Relaxed structures: RbUCuS3

In RbUCuS3, one S atom in 18 (5-fold site) was replaced by P, Cl or Se. All runs used one cell of 36 atoms, in which the atoms and the lattice relaxed.

RbUCuS3 (Cmcm), spin-polarized, relaxed in HSE06:
{"group": "Cmcm", "cell": {"a": 4.008, "b": 14.722, "c": 10.365}, "sites": [["Cu", "4c", 0, 0.467, 0.75], ["Rb", "4c", 0, 0.2577, 0.25], ["S", "4c", 0, 0.057, 0.75], ["S", "8f", 0, 0.3826, 0.5614], ["U", "4a", 0, 0, 0]]}

P substituting for S (5-fold site) in RbUCuS3 (Cmcm), 1 in 18, spin-polarized, relaxed in PBEsol:
36
Lattice="5.8474 -7.2483 0.0059 -5.8474 -7.2483 0.0059 0 0.0082 -10.1038" pbc="T T T"
U 1.949 -7.234 -10.095
S -3.898 -5.516 -9.469
S 0.001 -5.512 -9.472
S 3.897 -5.512 -9.472
S -1.941 -8.078 -7.576
S 1.949 -8.083 -7.571
Cu -3.898 -6.778 -7.567
Cu 0 -6.769 -7.571
Cu 3.898 -6.769 -7.571
Rb -1.946 -3.5 -7.553
S -0.008 -0.83 -7.582
Rb -0.003 -10.749 -7.547
Rb 1.949 -3.484 -7.543
S -3.898 -5.536 -5.658
S -0.005 -5.529 -5.661
S 3.903 -5.529 -5.661
U -1.948 -7.256 -5.041
U 1.949 -7.246 -5.043
U -0.001 -0.007 -5.047
P -3.898 -8.949 -4.505
S 0.015 -8.971 -4.42
S 3.883 -8.971 -4.42
Cu -3.898 -7.752 -2.558
S -0.001 -13.66 -2.512
Rb -1.95 -10.98 -2.536
Rb 1.949 -10.996 -2.514
Cu 0.003 -7.716 -2.517
Cu 3.895 -7.716 -2.517
S -1.948 -6.412 -2.518
S 1.949 -6.403 -2.517
Rb 0 -3.731 -2.542
S -3.898 -8.954 -0.621
S 0.002 -8.966 -0.611
S 3.896 -8.966 -0.611
U 0 -14.49 0.01
U -1.949 -7.242 0.004

Cl substituting for S (5-fold site) in RbUCuS3 (Cmcm), 1 in 18, spin-polarized, relaxed in PBEsol:
36
Lattice="5.8487 -7.2421 -0.0102 -5.8487 -7.2421 -0.0102 0 -0.0142 -10.1294" pbc="T T T"
U -1.942 -7.271 -10.128
U -0.008 -0.029 -10.117
S -3.899 -5.545 -9.519
S 0 -5.533 -9.524
S 3.899 -5.533 -9.524
Rb 1.95 -3.532 -7.704
Rb 0.007 -10.75 -7.641
S -1.952 -8.099 -7.595
S 1.95 -8.089 -7.608
Cu -3.899 -6.784 -7.602
Cu 0.006 -6.776 -7.61
Cu 3.893 -6.776 -7.61
Rb -1.956 -3.508 -7.631
S 0.002 -0.856 -7.585
S -3.899 -5.503 -5.71
S 0.012 -5.498 -5.711
S 3.887 -5.498 -5.711
U -0.027 -14.442 -5.104
U -1.923 -7.2 -5.094
U 1.95 -7.25 -5.076
S -0.023 -8.969 -4.462
S 3.922 -8.969 -4.462
Cl -3.899 -9.091 -4.425
S -0.01 -13.648 -2.558
Rb 1.95 -10.981 -2.562
Rb -1.923 -11.017 -2.472
Cu 0.002 -7.733 -2.546
Cu 3.897 -7.733 -2.546
S -1.939 -6.406 -2.548
S 1.95 -6.41 -2.545
Rb -0.027 -3.775 -2.462
Cu -3.899 -7.57 -2.43
S -3.899 -8.983 -0.647
S 0.003 -8.986 -0.638
S 3.896 -8.986 -0.638
U 1.95 -7.253 -0.015

Se substituting for S (5-fold site) in RbUCuS3 (Cmcm), 1 in 18, spin-polarized, relaxed in PBEsol:
36
Lattice="5.8502 -7.2576 0.0021 -5.8502 -7.2576 0.0021 0 0.0029 -10.1221" pbc="T T T"
S -3.9 -5.525 -9.496
S -0.002 -5.522 -9.503
S 3.902 -5.522 -9.503
Rb 0.002 -10.757 -7.58
S -1.944 -8.087 -7.593
S 1.95 -8.084 -7.591
Cu -3.9 -6.78 -7.589
Cu 0.003 -6.772 -7.594
Cu 3.897 -6.772 -7.594
Rb -1.952 -3.5 -7.583
Rb 1.95 -3.502 -7.644
S -0.006 -0.829 -7.595
S -3.9 -5.535 -5.679
S 0.006 -5.512 -5.691
S 3.894 -5.512 -5.691
U -1.927 -7.241 -5.069
U 1.95 -7.238 -5.061
U 5.827 -7.241 -5.069
Se -3.9 -9.147 -4.472
S 0.01 -8.971 -4.438
S 3.89 -8.971 -4.438
S 0.009 -13.685 -2.53
Rb -1.918 -11.03 -2.46
Rb 1.95 -11.001 -2.54
Cu -3.9 -7.736 -2.515
Cu 0.001 -7.725 -2.529
Cu 3.899 -7.725 -2.529
S -1.959 -6.427 -2.532
S 1.95 -6.409 -2.527
Rb -0.033 -3.772 -2.462
S -3.9 -8.982 -0.606
S 0.003 -8.976 -0.62
S 3.897 -8.976 -0.62
U 0.001 -14.511 0.004
U -1.951 -7.253 0.002
U 1.95 -7.252 0
